Relaxed structures: Pd2AuSn4

Films of Pd2AuSn4 with (110) faces were cut to different thicknesses. Each has the bulk's composition, and bare surfaces. Indices refer to the conventional cell of the ordered crystal (C2/m). The in-plane lattice was held at the bulk's, and all atoms relaxed.

Pd2AuSn4 (C2/m), relaxed in PBEsol (Quantum ESPRESSO):
{"group": "C2/m", "cell": {"a": 13.103, "b": 3.948, "c": 6.645, "beta": 118.75}, "sites": [["Au", "2a", 0, 0, 0], ["Pd", "4i", 0.2499, 0, 0.2943], ["Sn", "4i", 0.1028, 0, 0.4741], ["Sn", "4i", 0.1398, 0.5, 0.9599]]}

The (110) surface of Pd2AuSn4 (C2/m), 3.7 Å film, relaxed in r2SCAN (VASP):
7
Lattice="6.7038 0.0303 0 -3.1547 6.0875 0 0 0 15.6893" pbc="T T F"
Sn -1.344 5.485 6.565
Sn 2.439 2.314 7.214
Au 0.006 1.287 7.845
Pd 3.162 4.708 7.788
Pd 0.399 3.985 7.901
Sn 4.277 0.291 8.475
Sn 4.905 3.207 9.124

The (110) surface of Pd2AuSn4 (C2/m), 3.7 Å film, relaxed in PBEsol (Quantum ESPRESSO):
7
Lattice="6.6447 0.0018 0 -3.1528 6.0728 0 0 0 15.6893" pbc="T T F"
Sn -1.373 5.466 6.576
Sn 2.42 2.3 7.212
Au 0 1.281 7.845
Pd 3.11 4.68 7.833
Pd 0.382 3.957 7.856
Sn 4.226 0.265 8.478
Sn 4.866 3.171 9.114

The (110) surface of Pd2AuSn4 (C2/m), 7.5 Å film, relaxed in r2SCAN (VASP):
14
Lattice="6.7038 0.0303 0 -3.1547 6.0875 0 0 0 19.4221" pbc="T T F"
Sn -1.891 5.121 6.766
Sn 2.672 2.817 7.128
Pd 0.441 4.198 7.684
Au 0.271 1.415 7.751
Sn 4.275 0.574 8.261
Pd 3.066 4.847 8.972
Sn -1.432 3.266 9.31
Sn 1.449 0.596 10.112
Pd 0.501 5.133 10.45
Sn 2.446 3.319 11.161
Au -0.253 2.447 11.671
Pd 3.126 5.782 11.738
Sn 4.049 1.076 12.294
Sn -1.246 4.829 12.656

The (110) surface of Pd2AuSn4 (C2/m), 7.5 Å film, relaxed in PBEsol (Quantum ESPRESSO):
14
Lattice="6.6447 0.0018 0 -3.1528 6.0728 0 0 0 19.4221" pbc="T T F"
Sn -1.868 5.169 6.811
Sn 2.626 2.791 7.159
Pd 0.422 4.179 7.702
Au 0.216 1.438 7.778
Sn 4.205 0.561 8.301
Pd 3.006 4.838 8.951
Sn -1.441 3.278 9.343
Sn 1.442 0.566 10.08
Pd 0.487 5.081 10.471
Sn 2.44 3.286 11.121
Au -0.215 2.407 11.644
Pd 3.071 5.74 11.72
Sn 4.019 1.055 12.263
Sn -1.283 4.749 12.611

The (110) surface of Pd2AuSn4 (C2/m), 11.2 Å film, relaxed in r2SCAN (VASP):
21
Lattice="6.7038 0.0303 0 -3.1547 6.0875 0 0 0 23.1549" pbc="T T F"
Sn -1.837 5.135 6.676
Sn 2.619 2.738 6.977
Pd 0.452 4.18 7.66
Au 0.304 1.389 7.768
Sn 4.228 0.59 8.205
Pd 3.03 4.83 8.799
Sn -1.445 3.262 9.249
Sn 1.097 0.372 10.27
Pd 0.373 5.283 10.43
Sn 2.547 3.817 11.267
Au 0.012 2.575 11.577
Sn 4.18 1.363 11.888
Pd 3.2 5.985 12.725
Sn -1.074 4.778 12.885
Sn 1.469 1.888 13.906
Pd 3.697 0.35 14.356
Sn 2.499 4.591 14.95
Au -0.28 3.761 15.387
Pd -0.429 0.97 15.495
Sn 4.108 2.442 16.178
Sn 1.86 0.015 16.479

The (110) surface of Pd2AuSn4 (C2/m), 11.2 Å film, relaxed in PBEsol (Quantum ESPRESSO):
21
Lattice="6.6447 0.0018 0 -3.1528 6.0728 0 0 0 23.1549" pbc="T T F"
Sn -1.86 5.208 6.749
Sn 2.542 2.74 7.042
Pd 0.394 4.182 7.686
Au 0.214 1.429 7.83
Sn 4.135 0.59 8.254
Pd 2.942 4.829 8.821
Sn -1.484 3.29 9.296
Sn 1.104 0.389 10.27
Pd 0.346 5.226 10.453
Sn 2.514 3.793 11.275
Au 0.001 2.563 11.577
Sn 4.132 1.335 11.88
Pd 3.147 5.974 12.702
Sn -1.103 4.737 12.885
Sn 1.485 1.836 13.859
Pd 3.704 0.299 14.334
Sn 2.511 4.538 14.901
Au -0.213 3.697 15.325
Pd -0.393 0.944 15.469
Sn 4.104 2.388 16.113
Sn -1.291 5.991 16.406
